Relaxed structures: HfZrN2

In HfZrN2, every Zr atom was replaced by Ti, V or Ge. Each began in the structure of HfZrN2, and the atoms and the lattice relaxed within its symmetry.

HfZrN2 (R3m), relaxed in rVV10 (VASP):
{"group": "R3m", "cell": {"a": 3.513, "c": 17.228}, "sites": [["Hf", "3a", 0, 0, 0.5002], ["N", "3a", 0, 0, 0.3774], ["N", "3a", 0, 0, 0.8727], ["Zr", "3a", 0, 0, 0.9997]]}

HfTiN2 (R3m), relaxed in rVV10 (VASP):
{"group": "R3m", "cell": {"a": 3.386, "c": 16.538}, "sites": [["Hf", "3a", 0, 0, 0.4979], ["N", "3a", 0, 0, 0.3692], ["N", "3a", 0, 0, 0.8806], ["Ti", "3a", 0, 0, 0.0023]]}

HfVN2 (R3m), spin-polarized, relaxed in rVV10 (VASP):
{"group": "R3m", "cell": {"a": 3.365, "c": 16.147}, "sites": [["Hf", "3a", 0, 0, 0.4983], ["N", "3a", 0, 0, 0.3651], ["N", "3a", 0, 0, 0.881], ["V", "3a", 0, 0, 0.0057]]}

HfGeN2 (R3m), unstable to distortion according to a learned potential, relaxed in rVV10 (VASP):
{"group": "R3m", "cell": {"a": 3.608, "c": 14.657}, "sites": [["Ge", "3a", 0, 0, 0.9838], ["Hf", "3a", 0, 0, 0.502], ["N", "3a", 0, 0, 0.1205], ["N", "3a", 0, 0, 0.6437]]}

HfTiN2 (R3m), held on the lattice of HfZrN2, relaxed in PBEsol (our DFT code):
{"group": "R3m", "cell": {"a": 3.461, "c": 16.971}, "sites": [["Hf", "3a", 0, 0, 0.4982], ["N", "3a", 0, 0, 0.3708], ["N", "3a", 0, 0, 0.8792], ["Ti", "3a", 0, 0, 0.0018]]}

HfTiN2 (R3m), held on the lattice of HfZrN2, relaxed in rVV10 (VASP):
{"group": "R3m", "cell": {"a": 3.513, "c": 17.228}, "sites": [["Hf", "3a", 0, 0, 0.5019], ["N", "3a", 0, 0, 0.1213], ["N", "3a", 0, 0, 0.629], ["Ti", "3a", 0, 0, 0.9979]]}
